SrCuNiAs2 (I-4m2)

The starting structure is that of SrNi2As2 (I4/mmm), with half of the Ni replaced by Cu in one ordered arrangement.

Method
The geometry is from PBEsol (420 eV cutoff) under symmetry constraints. Values from the machine-learned potential SevenNet-0 and r2SCAN follow a separate relaxation.

Computing times, on virtual CPUs of a shared Intel Xeon (Granite Rapids) server
Method | k-points | One run
PBEsol | 11×11×11 | 53 s on 1 CPU
r2SCAN | 11×11×11 | 2.3 min on 1 CPU
SevenNet-0 | n/a | under 1 s on 1 CPU
One run is the wall time to compute the 5-atom cell from scratch, at fixed geometry with those k-points, plus any analysis of its bands, orbitals and charges, which differs between methods.

The density of states is a broadened average over interpolated bands, and can be 20% or more from the value at the Fermi level itself. The properties listed below are for a state with no moment on Ni.

Properties
Property | Method and value
Formation energy (eV/atom) | PBEsol gives −0.610, SevenNet-0 gives −0.572, r2SCAN gives −0.658
Volume per atom (Å³) | PBEsol gives 17.57, SevenNet-0 gives 18.85, r2SCAN gives 18.46
Density of states at E_F (states/eV per atom) | PBEsol gives 0.38, r2SCAN gives 0.42

It has no band gap in PBEsol, and the states at the Fermi level are mainly Ni d and As p.

Stability
At 0 K, SevenNet-0 finds it unstable, with imaginary vibration at the zone centre (down to 44i cm⁻¹).

Structure
The crystal is tetragonal (I-4m2). Its primitive cell in POSCAR format:
SrCuNiAs2
1.0
-2.0636 5.1567 -2.0636
2.0636 5.1567 2.0636
2.0636 -5.1567 -2.0636
Ni Cu As Sr
1 1 2 1
Direct
0.75 0.25 0.5
0.25 0.75 0.5
0.6316 0.6316 0
0.3684 0.3684 0
0 0 0